Relaxed structures: CaAg2Si2

One point defect at a time was put into CaAg2Si2: Ca vacancy; Ag-on-Ca antisite; O interstitial. The perfect cell has 25 atoms. Its lattice was held, and the atoms relaxed.

A neutral Ca vacancy in CaAg2Si2 (I4/mmm), 25-atom cell, relaxed in r2SCAN:
{"group": "I4/m", "cell": {"a": 9.507, "c": 10.539}, "sites": [["Ag", "4d", 0, 0.5, 0.25], ["Ag", "16i", 0.1004, 0.8013, 0.2491], ["Ca", "8h", 0.1026, 0.2998, 0.5], ["Si", "4e", 0, 0, 0.3919], ["Si", "16i", 0.0986, 0.3001, 0.1079]]}

A neutral Ca vacancy in CaAg2Si2 (I4/mmm), 25-atom cell, relaxed in PBEsol:
{"group": "I4/m", "cell": {"a": 9.43, "c": 10.419}, "sites": [["Ag", "4d", 0, 0.5, 0.25], ["Ag", "16i", 0.1005, 0.8008, 0.2497], ["Ca", "8h", 0.1022, 0.2998, 0.5], ["Si", "4e", 0, 0, 0.3903], ["Si", "16i", 0.0984, 0.2994, 0.1096]]}

A neutral Ag-on-Ca antisite in CaAg2Si2 (I4/mmm), 25-atom cell, relaxed in r2SCAN:
25
Lattice="-2.1259 6.3777 5.2693 -6.3777 -2.1259 -5.2693 2.1259 -6.3777 5.2693" pbc="T T T"
Ag -4.28 -2.155 -2.641
Ag -6.405 -0.03 -2.573
Ag -4.267 -7.538 0.014
Ca -4.279 -4.261 0.014
Ca -4.25 -0.056 0.014
Si -2.132 -2.176 1.149
Si -2.104 -6.395 1.164
Si -6.392 2.103 1.15
Si -2.189 2.101 1.162
Ag -2.164 -4.294 2.635
Ag -0.004 -2.16 2.644
Ag -2.103 -0.056 2.607
Ag -6.405 -0.03 2.602
Ag -4.28 -2.155 2.669
Ag -4.289 2.083 2.663
Si -4.266 -4.275 4.148
Si -0.063 -4.277 4.136
Si -4.23 -0.018 4.134
Si -0.014 -0.044 4.148
Si -4.258 4.202 4.149
Ca -2.146 -2.16 5.284
Ca -2.14 2.102 5.284
Si -0.014 -0.044 6.419
Ag -0.004 -2.16 7.923
Ag -2.103 -0.056 7.961

A neutral Ag-on-Ca antisite in CaAg2Si2 (I4/mmm), 25-atom cell, relaxed in PBEsol:
25
Lattice="-2.1085 6.3256 5.2097 -6.3256 -2.1085 -5.2097 2.1085 -6.3256 5.2097" pbc="T T T"
Ag -4.243 -2.135 -2.608
Ag -6.35 -0.026 -2.547
Ag -4.231 -7.502 0.014
Ca -4.244 -4.23 0.014
Ca -4.214 -0.053 0.014
Si -2.092 -6.344 1.169
Si -2.112 -2.155 1.154
Si -6.346 2.092 1.155
Si -2.165 2.082 1.166
Ag -2.146 -4.257 2.609
Ag -4.243 -2.135 2.636
Ag -0.007 -2.145 2.615
Ag -2.088 -0.052 2.579
Ag -6.35 -0.026 2.575
Ag -4.254 2.069 2.629
Si -4.238 -4.234 4.083
Si -0.056 -4.244 4.072
Si -4.2 -0.018 4.069
Si -0.013 -0.043 4.085
Si -4.221 4.17 4.084
Ca -2.126 -2.143 5.224
Ca -2.124 2.079 5.224
Si -0.013 -0.043 6.363
Ag -0.007 -2.145 7.832
Ag -2.088 -0.052 7.869

A neutral O interstitial in CaAg2Si2 (I4/mmm), 25-atom cell, relaxed in r2SCAN:
26
Lattice="-2.1259 6.3777 5.2693 -6.3777 -2.1259 -5.2693 2.1259 -6.3777 5.2693" pbc="T T T"
Ag -6.38 0.094 -2.771
Ag -4.307 -2.16 -2.632
Si -6.387 -2.065 -1.214
Ca -4.248 -4.277 -0.008
Ca -4.257 -0.014 -0.008
Si -2.091 -6.429 1.137
Si -2.198 -2.149 1.13
Si -2.145 2.031 1.136
Si -6.354 2.109 1.13
Si -6.387 -2.065 1.199
Ag -0.025 -2.224 2.434
Ag -2.109 -4.278 2.619
Ag -4.307 -2.16 2.617
Ag -2.102 -0.061 2.65
Ag -4.235 2.1 2.635
Ag -6.38 0.094 2.755
Si -4.228 -4.269 4.123
Si -0.019 -4.346 4.117
Si -4.217 -0.052 4.117
Si -4.324 4.229 4.124
Ca -2.126 -2.186 5.262
O 0.009 -1.254 5.262
Ca -2.144 2.073 5.262
Ca -2.135 6.35 5.262
Ag -2.102 -0.061 7.873
Ag -0.025 -2.224 8.089

A neutral O interstitial in CaAg2Si2 (I4/mmm), 25-atom cell, relaxed in PBEsol:
26
Lattice="-2.1085 6.3256 5.2097 -6.3256 -2.1085 -5.2097 2.1085 -6.3256 5.2097" pbc="T T T"
Ag -6.328 0.077 -2.727
Ag -4.263 -2.145 -2.61
Si -6.335 -2.055 -1.221
Ca -4.206 -4.238 -0.008
Ca -4.227 -0.017 -0.008
Si -2.076 -6.374 1.139
Si -2.177 -2.13 1.131
Si -2.13 2.028 1.139
Si -6.3 2.088 1.132
Si -6.335 -2.055 1.205
Ag -0.023 -2.194 2.416
Ag -2.094 -4.241 2.586
Ag -4.263 -2.145 2.594
Ag -2.092 -0.054 2.61
Ag -4.203 2.084 2.608
Ag -6.328 0.077 2.712
Si -0.022 -4.297 4.055
Si -4.191 -4.238 4.062
Si -4.184 -0.048 4.055
Si -4.285 4.195 4.063
Ca -2.118 -2.165 5.202
O 0.007 -1.268 5.202
Ca -2.12 2.054 5.202
Ca -2.118 6.302 5.202
Ag -2.092 -0.054 7.794
Ag -0.023 -2.194 7.988
